Relaxed structures: BaAl2Sn2

One point defect at a time was put into BaAl2Sn2: Sn-on-Al antisite (4-fold site); Al-on-Sn antisite (4-fold site); Ba vacancy. The perfect cell has 30 atoms. Its lattice was held, and the atoms relaxed.

BaAl2Sn2 (P4/nmm), relaxed in PBEsol:
{"group": "P4/nmm", "origin": 2, "cell": {"a": 5.063, "c": 10.436}, "sites": [["Al", "2a", 0.25, 0.75, 0], ["Al", "2c", 0.25, 0.25, 0.3837], ["Ba", "2c", 0.25, 0.25, 0.7491], ["Sn", "2b", 0.25, 0.75, 0.5], ["Sn", "2c", 0.25, 0.25, 0.1227]]}

A neutral Sn-on-Al antisite (4-fold site) in BaAl2Sn2 (P4/nmm), 30-atom cell, relaxed in r2SCAN:
{"group": "C222", "cell": {"a": 7.229, "b": 21.688, "c": 10.564}, "sites": [["Al", "2b", 0, 0.5, 0], ["Al", "4g", 0, 0.1672, 0], ["Al", "4g", 0, 0.3282, 0], ["Al", "4k", 0.25, 0.25, 0.614], ["Al", "8l", 0.2499, 0.4166, 0.3847], ["Ba", "4k", 0.25, 0.25, 0.2541], ["Ba", "8l", 0.2478, 0.084, 0.7479], ["Sn", "2a", 0, 0, 0], ["Sn", "2c", 0, 0.5, 0.5], ["Sn", "2d", 0, 0, 0.5], ["Sn", "4h", 0, 0.1666, 0.5], ["Sn", "4h", 0, 0.3337, 0.5], ["Sn", "4k", 0.25, 0.25, 0.8742], ["Sn", "8l", 0.2346, 0.4116, 0.1239]]}

A neutral Sn-on-Al antisite (4-fold site) in BaAl2Sn2 (P4/nmm), 30-atom cell, relaxed in PBEsol:
{"group": "C222", "cell": {"a": 7.16, "b": 21.479, "c": 10.436}, "sites": [["Al", "2b", 0, 0.5, 0], ["Al", "4g", 0, 0.167, 0], ["Al", "4g", 0, 0.3282, 0], ["Al", "4k", 0.25, 0.25, 0.614], ["Al", "8l", 0.2497, 0.0832, 0.3844], ["Ba", "4k", 0.25, 0.25, 0.2532], ["Ba", "8l", 0.2484, 0.0843, 0.7484], ["Sn", "2a", 0, 0, 0], ["Sn", "2c", 0, 0.5, 0.5], ["Sn", "2d", 0, 0, 0.5], ["Sn", "4h", 0, 0.1666, 0.5], ["Sn", "4h", 0, 0.3337, 0.5], ["Sn", "4k", 0.25, 0.25, 0.874], ["Sn", "8l", 0.2346, 0.4117, 0.1241]]}

A neutral Al-on-Sn antisite (4-fold site) in BaAl2Sn2 (P4/nmm), 30-atom cell, relaxed in r2SCAN:
{"group": "C222", "cell": {"a": 7.229, "b": 21.688, "c": 10.564}, "sites": [["Al", "2a", 0, 0, 0], ["Al", "2b", 0, 0.5, 0], ["Al", "2d", 0, 0, 0.5], ["Al", "4g", 0, 0.1668, 0], ["Al", "4g", 0, 0.333, 0], ["Al", "4k", 0.25, 0.25, 0.6143], ["Al", "8l", 0.2397, 0.0797, 0.3835], ["Ba", "4k", 0.25, 0.25, 0.2534], ["Ba", "8l", 0.2475, 0.0817, 0.7477], ["Sn", "2c", 0, 0.5, 0.5], ["Sn", "4h", 0, 0.1656, 0.5], ["Sn", "4h", 0, 0.3362, 0.5], ["Sn", "4k", 0.25, 0.25, 0.876], ["Sn", "8l", 0.2492, 0.4164, 0.1226]]}

A neutral Al-on-Sn antisite (4-fold site) in BaAl2Sn2 (P4/nmm), 30-atom cell, relaxed in PBEsol:
{"group": "C222", "cell": {"a": 7.16, "b": 21.479, "c": 10.436}, "sites": [["Al", "2a", 0, 0, 0], ["Al", "2b", 0, 0.5, 0], ["Al", "2d", 0, 0, 0.5], ["Al", "4g", 0, 0.1669, 0], ["Al", "4g", 0, 0.3329, 0], ["Al", "4k", 0.25, 0.25, 0.6143], ["Al", "8l", 0.2396, 0.0796, 0.3832], ["Ba", "4k", 0.25, 0.25, 0.2524], ["Ba", "8l", 0.2469, 0.0816, 0.7488], ["Sn", "2c", 0, 0.5, 0.5], ["Sn", "4h", 0, 0.1657, 0.5], ["Sn", "4h", 0, 0.3365, 0.5], ["Sn", "4k", 0.25, 0.25, 0.8758], ["Sn", "8l", 0.2489, 0.4163, 0.1225]]}

A neutral Ba vacancy in BaAl2Sn2 (P4/nmm), 30-atom cell, relaxed in r2SCAN:
{"group": "Cmm2", "cell": {"a": 7.229, "b": 21.688, "c": 10.564}, "sites": [["Al", "2a", 0, 0, 0.3782], ["Al", "2b", 0, 0.5, 0.6171], ["Al", "4c", 0.25, 0.25, 0.9975], ["Al", "4e", 0, 0.1649, 0.6194], ["Al", "4e", 0, 0.3342, 0.3808], ["Al", "8f", 0.2426, 0.4197, 0.0066], ["Ba", "2a", 0, 0, 0.7501], ["Ba", "4e", 0, 0.1658, 0.2496], ["Ba", "4e", 0, 0.3348, 0.7496], ["Sn", "2a", 0, 0, 0.1236], ["Sn", "2b", 0, 0.5, 0.8746], ["Sn", "4c", 0.25, 0.25, 0.5014], ["Sn", "4e", 0, 0.1647, 0.8798], ["Sn", "4e", 0, 0.3332, 0.1225], ["Sn", "8f", 0.248, 0.4182, 0.4949]]}

A neutral Ba vacancy in BaAl2Sn2 (P4/nmm), 30-atom cell, relaxed in PBEsol:
{"group": "Cmm2", "cell": {"a": 7.16, "b": 21.479, "c": 10.436}, "sites": [["Al", "2a", 0, 0, 0.6219], ["Al", "2b", 0, 0.5, 0.3825], ["Al", "4c", 0.25, 0.25, 0.0031], ["Al", "4e", 0, 0.1647, 0.3801], ["Al", "4e", 0, 0.3336, 0.6192], ["Al", "8f", 0.2434, 0.4192, 0.9938], ["Ba", "2a", 0, 0, 0.2491], ["Ba", "4e", 0, 0.1663, 0.7512], ["Ba", "4e", 0, 0.335, 0.2494], ["Sn", "2a", 0, 0, 0.8772], ["Sn", "2b", 0, 0.5, 0.1252], ["Sn", "4c", 0.25, 0.25, 0.4978], ["Sn", "4e", 0, 0.1645, 0.1199], ["Sn", "4e", 0, 0.3328, 0.8779], ["Sn", "8f", 0.2481, 0.418, 0.5052]]}
